Relaxed structures: Ge3Si

In Ge3Si, every Ge atom was replaced by C, Sn or Pb. Each began in the structure of Ge3Si, and the atoms and the lattice relaxed within its symmetry.

C3Si (R3m), relaxed in PBE (Quantum ESPRESSO):
{"group": "R3m", "cell": {"a": 2.838, "c": 14.077}, "sites": [["C", "3a", 0, 0, 0.3664], ["C", "3a", 0, 0, 0.8866], ["C", "3a", 0, 0, 0.9959], ["Si", "3a", 0, 0, 0.5011]]}

Sn3Si (R3m), relaxed in PBE (Quantum ESPRESSO):
{"group": "R3m", "cell": {"a": 4.495, "c": 22.147}, "sites": [["Si", "3a", 0, 0, 0.5], ["Sn", "3a", 0, 0, 0.0008], ["Sn", "3a", 0, 0, 0.1307], ["Sn", "3a", 0, 0, 0.6186]]}
